Monoclinic Ga3V3N8 from first principles

The starting structure is that of Si3N4 (P6_3/m), with Si replaced by equal parts of Ga and V in one ordered arrangement.

How was it computed?
The geometry is from PBEsol (VASP, 520 eV cutoff) under symmetry constraints. Single-point runs followed with the hybrid HSE06 (VASP) and r2SCAN (VASP). Values from the machine-learned potential PET-OMat-S follow a separate relaxation.

Computing times, on virtual CPUs of a shared server
Method | k-points | One run
PBEsol (VASP) | 4×7×4 | 4.3 min on 2 CPUs
r2SCAN (VASP) | 4×7×4 | 4.8 min on 6 CPUs
HSE06 (VASP) | 2×4×2 | 11 min on 12 CPUs
PET-OMat-S | n/a | under 1 s on 1 CPU
One run is the wall time to compute the 14-atom cell from scratch, at fixed geometry with those k-points, plus any analysis of its bands, orbitals and charges, which differs between methods.

In PBEsol, the valence edge lies off the points of symmetry and was only roughly located, which at times puts the hole mass 10% or more off.

Where are the atoms?
The crystal is monoclinic (Pm). Its primitive cell in POSCAR format:
Ga3V3N8
1.0
7.961 0 0.0023
0 3.1852 0
-4.4757 0 6.8724
N V Ga
8 3 3
Direct
0.3345 0 0.6337
0.6624 0.5 0.3561
0.9803 0 0.6776
0.3711 0.5 0.9793
0.7147 0.5 0.7276
0.2704 0 0.2615
0.002 0.5 0.3335
0.6956 0 0.0477
0.8486 0.5 0.6148
0.146 0 0.3864
0.7159 0.5 0.1676
0.2727 0 0.8317
0.3676 0.5 0.2103
0.618 0 0.7724

Ga has 4 N at 1.89 to 1.99 Å.

What is known of its stability?
At 0 K, PET-OMat-S finds no imaginary vibration in a supercell of 56 atoms.

What does the calculation predict?
Property | Method and value
Band gap (eV) | PBEsol gives 0.62, HSE06 gives 1.50, r2SCAN gives 0.84
Formation energy (eV/atom) | PBEsol gives −0.564, PET-OMat-S gives −0.472
Volume per atom (Å³) | PBEsol gives 12.45, PET-OMat-S gives 12.89
Bulk modulus (GPa) | PET-OMat-S gives 130
Harmonic-mean hole mass (m_e) | PBEsol gives 1.44, r2SCAN gives 1.50

In PBEsol the gap is indirect; the valence edge is mainly N p; the conduction edge is mainly V d.